Relaxed structures: ZnSe

Sheets with different numbers of (001) layers were taken from layered ZnSe, stacked as in the bulk. Each sheet stands free in vacuum, and its atoms and in-plane lattice relaxed.

A sheet of ZnSe (P4/nmm), 1 layer, relaxed in PBE+D3(BJ) (VASP):
4
Lattice="4.0262 0 0 0 4.0262 0 0 0 15.9609" pbc="T T F"
Se 2.013 0 6.462
Zn 0 0 7.98
Zn 2.013 2.013 7.98
Se 0 2.013 9.499

A sheet of ZnSe (P4/nmm), 2 layers, relaxed in PBE+D3(BJ) (VASP):
8
Lattice="4.0423 0 0 0 4.0423 0 0 0 21.1402" pbc="T T F"
Se 2.021 0 6.403
Zn 0 0 7.914
Zn 2.021 2.021 7.914
Se 0 2.021 9.413
Se 2.021 0 11.727
Zn 0 0 13.227
Zn 2.021 2.021 13.227
Se 0 2.021 14.738

A sheet of ZnSe (P4/nmm), 4 layers, relaxed in PBE+D3(BJ) (VASP) (doubtful):
16
Lattice="4.0592 0 0 0 4.0592 0 0 0 31.4989" pbc="T T F"
Se 2.03 0 6.414
Zn 0 0 7.917
Zn 2.03 2.03 7.917
Se 0 2.03 9.406
Se 2.03 0 11.65
Zn 0 0 13.137
Zn 2.03 2.03 13.137
Se 0 2.03 14.625
Se 2.03 0 16.874
Zn 0 0 18.362
Zn 2.03 2.03 18.362
Se 0 2.03 19.849
Se 2.03 0 22.093
Zn 0 0 23.582
Zn 2.03 2.03 23.582
Se 0 2.03 25.085
